Relaxed structures: InGaPSb

One point defect at a time was put into InGaPSb: In vacancy; P-on-Sb antisite; H interstitial. The perfect cell has 28 atoms. Its lattice was held, and the atoms relaxed.

A neutral In vacancy in InGaPSb (R3m), 28-atom cell, relaxed in PBE:
{"group": "R3", "cell": {"a": 11.34, "c": 21.424}, "sites": [["Ga", "3a", 0, 0, 0.5781], ["Ga", "9b", 0.0469, 0.8126, 0.2434], ["Ga", "9b", 0.153, 0.4425, 0.5792], ["In", "9b", 0.0583, 0.8083, 0.7277], ["In", "9b", 0.1468, 0.4113, 0.064], ["P", "3a", 0, 0, 0.9539], ["P", "9b", 0.0482, 0.8068, 0.6069], ["P", "9b", 0.1418, 0.4238, 0.9438], ["Sb", "3a", 0, 0, 0.4513], ["Sb", "9b", 0.0298, 0.8517, 0.1175], ["Sb", "9b", 0.1458, 0.4218, 0.4524]]}

A neutral P-on-Sb antisite in InGaPSb (R3m), 28-atom cell, relaxed in PBE:
{"group": "R3", "cell": {"a": 11.34, "c": 21.424}, "sites": [["Ga", "3a", 0, 0, 0.9971], ["Ga", "9b", 0.0456, 0.8095, 0.6731], ["Ga", "9b", 0.142, 0.4285, 0.0075], ["In", "3a", 0, 0, 0.4912], ["In", "9b", 0.0526, 0.8143, 0.1561], ["In", "9b", 0.1558, 0.4458, 0.4955], ["P", "3a", 0, 0, 0.3713], ["P", "3a", 0, 0, 0.881], ["P", "9b", 0.0473, 0.8106, 0.0353], ["P", "9b", 0.1447, 0.4321, 0.3736], ["Sb", "9b", 0.0498, 0.8086, 0.5473], ["Sb", "9b", 0.1443, 0.4252, 0.8815]]}

A neutral H interstitial in InGaPSb (R3m), 28-atom cell, relaxed in PBE:
29
Lattice="2.1431 6.1866 -7.1413 4.2862 -4.9493 -7.1413 -6.4293 -1.2373 -7.1413" pbc="T T T"
Sb -0.116 -0.041 -18.835
P 0.449 2.728 -15.191
P -2.29 -1.377 -15.073
P 2.095 -1.233 -15.113
H -0.674 2.069 -14.578
Ga -0.024 -2.498 -14.448
Ga 2.3 1.21 -14.443
Ga -2.897 0.802 -14.235
Sb 0.005 -2.531 -11.774
Sb 2.056 1.214 -11.772
Sb -2.186 1.219 -11.737
In -2.165 -3.713 -10.581
In 2.132 -3.762 -10.504
In -0.05 -0.08 -10.539
In -4.338 -0.007 -10.477
In 4.143 -0.047 -10.507
In -2.21 3.731 -10.545
In 2.09 3.653 -10.503
P -0.018 0.049 -7.962
P 2.195 -3.75 -7.935
P -4.286 -0.02 -7.913
P 1.961 3.672 -7.933
Ga 2.036 -1.324 -7.259
Ga -2.079 -1.103 -7.282
Ga -0.134 2.468 -7.299
Sb -2.172 -1.272 -4.604
Sb 2.07 -1.246 -4.559
Sb -0.042 2.442 -4.606
Ga 0.006 -0.013 -0.099
